Crystal record: CaSn3GeO9 (C2)

CaSn3GeO9 was modelled from CaGe4O9 (C2) by replacing 75% of the Ge by Sn in an ordered pattern.

We optimised the atoms and lattice with plane-wave HSE06 in VASP, keeping the symmetry. For comparison we relaxed it with r2SCAN (VASP) and the machine-learned potential MACE-MPA-0.

Computing times, on virtual CPUs of a shared AMD EPYC server
Method | k-points | One run
HSE06 (VASP) | 2×2×3 | 8.1 min on 16 CPUs
r2SCAN (VASP) | 5×5×6 | 3.7 min on 8 CPUs
MACE-MPA-0 | n/a | under 1 s on 1 CPU
One run is the wall time to compute the 14-atom cell from scratch, at fixed geometry with those k-points, plus any analysis of its bands, orbitals and charges, which differs between methods. Semilocal runs correct the energies, forces and stresses of HSE06 (VASP) for a coarse k-mesh, and a single run's time leaves them out.

The HSE06 k-mesh is coarse, which can put its gap about 0.1 eV off.

Property | Method and value
Band gap (eV) | HSE06 gives 3.58, r2SCAN gives 2.43
Formation energy (eV/atom) | HSE06 gives −1.775, r2SCAN gives −1.908, MACE-MPA-0 gives −1.873
Volume per atom (Å³) | HSE06 gives 14.39, r2SCAN gives 14.39, MACE-MPA-0 gives 14.76
Bulk modulus (GPa) | MACE-MPA-0 gives 88
Harmonic-mean electron mass (m_e) | r2SCAN gives 0.328

In HSE06 the gap is indirect; the conduction edge is mainly Sn s, O s and O p.

At 0 K, MACE-MPA-0 finds no imaginary vibration in a supercell of 28 atoms. Its HSE06 energy of mixing from CaGe4O9 and CaSn4O9 in the C2 structure is +63 meV/atom.

The crystal is monoclinic, C2 (No. 5), with a = 7.662 Å, b = 11.380 Å, c = 5.106 Å, β = 115.2°. Its sites are O 2a (0, 0.2180, 0), 4c (0.402, 0.3152, 0.132), 4c (0.344, 0.0770, 0.088), 4c (0.208, 0.4203, 0.525), 4c (0.320, 0.1611, 0.599); Ca 2a (0, 0.9903, 0); Ge 2a (0, 0.6823, 0); Sn 2b (0, 0.5328, 1/2), 4c (0.229, 0.2861, 0.311). Ca has 7 O at 2.33 to 2.67 Å; Ge has 6 O at 1.88 to 1.93 Å.